HgZnS2O8 (Pm)

This crystal was modelled from HgZnSe2O8 (Pm; itself made from HgSeO4 by substitution) by replacing Se by S.

Quantum ESPRESSO relaxed the cell in PBEsol, with GBRV 1.5 ultrasoft PBEsol pseudopotentials, cutoffs of 45 Ry for the orbitals and 360 Ry for the density, and Gaussian smearing of 0.02 eV. That geometry also served for the hybrid HSE06 (VASP). A copy was also relaxed with the machine-learned potential SevenNet-l3i5.

Computing times, on virtual CPUs of a shared server
Method | k-points | One run
PBEsol (Quantum ESPRESSO) | 5×4×5 | 2.2 min on 4 CPUs
HSE06 (VASP) | 3×2×3 | not given
SevenNet-l3i5 | n/a | under 1 s on 1 CPU
One run is the wall time to compute the 12-atom cell from scratch, at fixed geometry with those k-points, plus any analysis of its bands, orbitals and charges, which differs between methods.

The HSE06 k-mesh misses a band edge, which was reached by a step of 0.21 eV along the PBEsol bands. Spin-orbit coupling is left out of the properties listed below, though the crystal holds Hg. The formation energy's elemental references include the S8 molecule.

The crystal is monoclinic (Pm). Its primitive cell in POSCAR format:
HgZnS2O8
1.0
4.7859 0 -0.2297
0 6.2777 0
-0.2325 0 4.8065
O Zn S Hg
8 1 2 1
Direct
0.7377 0.5 0.2516
0.3193 0 0.8104
0.3833 0.5 0.8649
0.6186 0 0.4352
0.8303 0.3157 0.8155
0.1714 0.1929 0.3757
0.1714 0.8071 0.3757
0.8303 0.6843 0.8155
0.0961 0.5 0.5268
0.6879 0.5 0.9439
0.324 0 0.5031
0.8297 0 0.0251

At 0 K, SevenNet-l3i5 finds almost no stiffness against one strain.

Band gap (eV): PBEsol gives 2.14, HSE06 gives 4.07
Formation energy (eV/atom): PBEsol gives −1.282, SevenNet-l3i5 gives −1.181
Volume per atom (Å³): PBEsol gives 12.01, SevenNet-l3i5 gives 12.75

In PBEsol the gap is indirect; the valence edge is mainly O p.